Relaxed structures: ZrTiSiGe

One point defect at a time was put into ZrTiSiGe: Ti vacancy (site 4 of 4); Si-on-Ge antisite (next to 2 Si, 5 Ti and 2 Zr); C interstitial. The perfect cell has 32 atoms. Its lattice was held, and the atoms relaxed.

ZrTiSiGe (Pm), relaxed in PBEsol:
{"group": "Pm", "cell": {"a": 5.199, "b": 3.724, "c": 13.608, "beta": 90.13}, "sites": [["Ge", "1a", 0.2199, 0, 0.1536], ["Ge", "1a", 0.4299, 0, 0.3872], ["Ge", "1b", 0.1702, 0.5, 0.8565], ["Ge", "1b", 0.9767, 0.5, 0.6074], ["Si", "1a", 0.4692, 0, 0.9003], ["Si", "1a", 0.6736, 0, 0.6486], ["Si", "1b", 0.7244, 0.5, 0.3411], ["Si", "1b", 0.9303, 0.5, 0.1045], ["Ti", "1a", 0.2023, 0, 0.7159], ["Ti", "1a", 0.7069, 0, 0.2103], ["Ti", "1a", 0.9421, 0, 0.9682], ["Ti", "1b", 0.1961, 0.5, 0.2852], ["Zr", "1a", 0.9482, 0, 0.4574], ["Zr", "1b", 0.4531, 0.5, 0.5355], ["Zr", "1b", 0.4543, 0.5, 0.0396], ["Zr", "1b", 0.6907, 0.5, 0.7888]]}

A neutral Ti vacancy (site 4 of 4) in ZrTiSiGe (Pm), 32-atom cell, relaxed in PBEsol:
31
Lattice="-5.1992 -3.7243 0.0061 5.1992 -3.7243 -0.0061 -0.0159 -3.7243 13.6081" pbc="T T T"
Zr 2.379 -5.586 0.541
Zr 2.334 -1.862 0.544
Si -0.375 -5.586 1.425
Si -0.306 -1.862 1.416
Ge 1.12 -3.806 2.212
Ge -4.079 -3.642 2.218
Ti 3.681 -3.723 2.846
Ti -1.518 -3.726 2.853
Ti 1.043 -1.862 3.886
Si 3.81 -5.586 4.612
Si -1.44 -5.586 4.658
Ge 2.183 -3.794 5.166
Ge -3.016 -3.655 5.172
Zr -0.294 -7.465 6.25
Zr -0.294 -3.708 6.25
Zr -2.829 -5.586 7.245
Zr 2.38 -5.586 7.272
Ge -0.116 -9.311 8.271
Ge -0.108 -5.586 8.264
Si -1.711 -7.441 8.818
Si -1.711 -3.732 8.818
Ti 1.038 -7.452 9.741
Ti 1.038 -3.721 9.741
Zr -1.628 -5.586 10.736
Zr 3.573 -5.586 10.726
Ge 0.869 -9.311 11.664
Ge 0.867 -5.586 11.653
Si -2.786 -7.452 12.266
Si 2.413 -7.446 12.26
Ti -0.317 -7.452 13.16
Ti 4.883 -7.445 13.154

A neutral Si-on-Ge antisite (next to 2 Si, 5 Ti and 2 Zr) in ZrTiSiGe (Pm), 32-atom cell, relaxed in PBEsol:
32
Lattice="-5.1992 -3.7243 0.0061 5.1992 -3.7243 -0.0061 -0.0159 -3.7243 13.6081" pbc="T T T"
Zr 2.358 -5.603 0.558
Zr 2.358 -1.846 0.558
Si -0.348 -5.603 1.435
Si -0.348 -1.845 1.435
Si -4.101 -3.724 2.065
Ge 1.135 -3.724 2.088
Ti -1.571 -3.724 2.843
Ti 3.682 -3.724 2.855
Ti 1.022 -5.613 3.853
Ti 1.022 -1.836 3.853
Si -1.435 -5.583 4.635
Si 3.764 -5.59 4.629
Ge 2.223 -3.724 5.249
Ge -2.971 -3.724 5.269
Zr -0.28 -7.449 6.223
Zr -0.276 -3.724 6.224
Zr -2.85 -5.589 7.286
Zr 2.35 -5.584 7.279
Ge -0.128 -9.311 8.266
Ge -0.128 -5.587 8.266
Si -1.706 -7.449 8.831
Si -1.707 -3.724 8.827
Ti 1.044 -7.449 9.746
Ti 1.042 -3.724 9.745
Zr -1.618 -5.584 10.741
Zr 3.582 -5.589 10.735
Ge 0.875 -9.309 11.663
Ge 0.875 -5.588 11.663
Si -2.772 -7.449 12.259
Si 2.429 -7.449 12.269
Ti -0.315 -7.449 13.185
Ti 4.893 -7.449 13.184

A neutral C interstitial in ZrTiSiGe (Pm), 32-atom cell, relaxed in PBEsol:
33
Lattice="-5.1992 -3.7243 0.0061 5.1992 -3.7243 -0.0061 -0.0159 -3.7243 13.6081" pbc="T T T"
Zr 2.388 -5.588 0.539
Zr 2.388 -1.86 0.539
Si -0.344 -5.586 1.413
Si -0.344 -1.862 1.413
Ge -4.048 -3.724 2.078
Ge 1.156 -3.724 2.068
Ti -1.505 -3.724 2.821
Ti 3.683 -3.724 2.822
Ti 1.013 -5.574 3.858
Ti 1.013 -1.874 3.858
Si -1.438 -5.577 4.576
Si 3.761 -5.596 4.57
Ge -2.938 -3.724 5.151
Ge 2.208 -3.724 5.258
Zr -0.286 -7.449 6.105
Zr -0.309 -3.724 6.235
Zr 2.357 -5.651 7.259
Zr -2.843 -5.522 7.265
C 1.013 -7.449 7.876
Ge -0.144 -9.264 8.282
Ge -0.144 -5.633 8.282
Si -1.843 -7.449 8.833
Si -1.628 -3.724 8.867
Ti 0.99 -3.724 9.751
Ti 1.122 -7.449 9.866
Zr -1.592 -5.603 10.731
Zr 3.607 -5.57 10.725
Ge 0.9 -9.336 11.692
Ge 0.9 -5.561 11.692
Si -2.737 -7.449 12.269
Si 2.474 -7.449 12.269
Ti -0.289 -7.449 13.182
Ti 4.905 -7.449 13.19
